Computed properties of Hg2Cd2SeTe3 (Amm2)

Hg2Cd2SeTe3 was built from Mg2Cd2SeTe3 (Amm2; itself made from CdTe by substitution) by replacing Mg by Hg.

We optimised the atoms and lattice with plane-wave r2SCAN in our DFT code, keeping the symmetry. We then ran the hybrid HSE06 (VASP) on the result.

Computing times, on virtual CPUs of a shared AMD EPYC server
Method | k-points | One run
r2SCAN (our DFT code) | 6×4×4 | 1.8 min on 1 CPU
MS2 (VASP) | 6×4×4 | not given
TASK (VASP) | 6×4×4 | not given
HSE06 (VASP) | 3×2×2 | not given
HSEsol (VASP) | 3×2×2 | not given
One run is the wall time to compute the 8-atom cell from scratch, at fixed geometry with those k-points, plus any analysis of its bands, orbitals and charges, which differs between methods.

Spin-orbit coupling is left out of the properties listed below, though the crystal holds Hg and Te. For the thermal conductivity, force constants were fitted to randomly displaced supercells, with k-meshes of their own, for the phonons' Boltzmann equation with three-phonon, four-phonon and isotope scattering. The crystal is perfect, ordered and at its 0 K volume, and conduction and scattering by electrons are left out. With r2SCAN or PBEsol, half of about 90 measured crystals came within a fifth and nine in ten within a factor of 2, not counting the softest and most anharmonic, for which no value is given. Heat that tunnels between modes is added, by Wigner's formula. Where a gap was too narrow for Born charges, long-range dipole forces are left out, which in tests changed a value by up to about 10%. A random alloy can conduct several times less than an ordered one, and tens of times less if its masses differ widely. A learned potential lacks long-range dipole forces, and is typically 10 to 25% from DFT.

Band gap (eV): r2SCAN gives 0.00, HSE06 gives 0.43
Formation energy (eV/atom): r2SCAN gives −0.398
Volume per atom (Å³): r2SCAN gives 33.79
Mean lattice thermal conductivity at 300 K (W/(m K)): r2SCAN gives 0.92

It has no band gap in r2SCAN. PBEsol in our DFT code disagrees on the mean lattice thermal conductivity at 300 K, giving 1.38 W/(m K).

At 0 K, r2SCAN finds no imaginary vibration at the zone centre.

The crystal is orthorhombic (Amm2). Its primitive cell in extended XYZ format, in Å:
8
Lattice="4.5839 0 0 0 4.5821 6.4355 0 -4.5821 6.4355" pbc="T T T"
Hg 0 0 12.816
Hg 0 0 6.399
Se 2.292 0 11.281
Cd 2.292 -2.166 9.713
Cd 2.292 2.166 9.713
Te 0 2.281 8.051
Te 2.292 0 4.766
Te 0 -2.281 8.051